Relaxed structures: InGaO3

Biaxial strain was applied to InGaO3 in the (10-10) plane. Positive strain is tensile. The atoms and the rest of the lattice relaxed, so that the only stress is the imposed one.

InGaO3 (R32), -0.75% biaxial strain in the (10-10) plane, relaxed in PBE (VASP):
{"group": "C2", "cell": {"a": 9.319, "b": 5.305, "c": 5.605, "beta": 123.53}, "sites": [["Ga", "4c", 0.1062, 0.5002, 0.8165], ["In", "4c", 0.1089, 0.999, 0.3248], ["O", "2a", 0, 0.6769, 0], ["O", "2b", 0, 0.7791, 0.5], ["O", "4c", 0.1391, 0.3611, 0.5005], ["O", "4c", 0.1617, 0.1618, 0.0005]]}

InGaO3 (R32), -1.5% biaxial strain in the (10-10) plane, relaxed in PBE (VASP):
{"group": "C2", "cell": {"a": 9.383, "b": 5.264, "c": 5.583, "beta": 123.83}, "sites": [["Ga", "4c", 0.1072, 0.5004, 0.8174], ["In", "4c", 0.1101, 0.998, 0.3261], ["O", "2a", 0, 0.6768, 0], ["O", "2b", 0, 0.7798, 0.5], ["O", "4c", 0.139, 0.3614, 0.5009], ["O", "4c", 0.1619, 0.1619, 0.0012]]}

InGaO3 (R32), -2.25% biaxial strain in the (10-10) plane, relaxed in PBE (VASP) (doubtful):
{"group": "C2", "cell": {"a": 9.449, "b": 5.224, "c": 5.561, "beta": 124.16}, "sites": [["Ga", "4c", 0.1082, 0.5008, 0.8184], ["In", "4c", 0.1112, 0.9969, 0.3276], ["O", "2a", 0, 0.6765, 0], ["O", "2b", 0, 0.7806, 0.5], ["O", "4c", 0.1389, 0.3618, 0.5013], ["O", "4c", 0.162, 0.1619, 0.0018]]}

InGaO3 (R32), -2.25% biaxial strain in the (10-10) plane, other dimensions held, relaxed in PBE (VASP):
{"group": "C2", "cell": {"a": 9.257, "b": 5.224, "c": 5.541, "beta": 123.84}, "sites": [["Ga", "4c", 0.107, 0.5005, 0.818], ["In", "4c", 0.1097, 0.9984, 0.3262], ["O", "2a", 0, 0.676, 0], ["O", "2b", 0, 0.7796, 0.5], ["O", "4c", 0.1388, 0.3616, 0.5008], ["O", "4c", 0.1618, 0.1617, 0.0009]]}
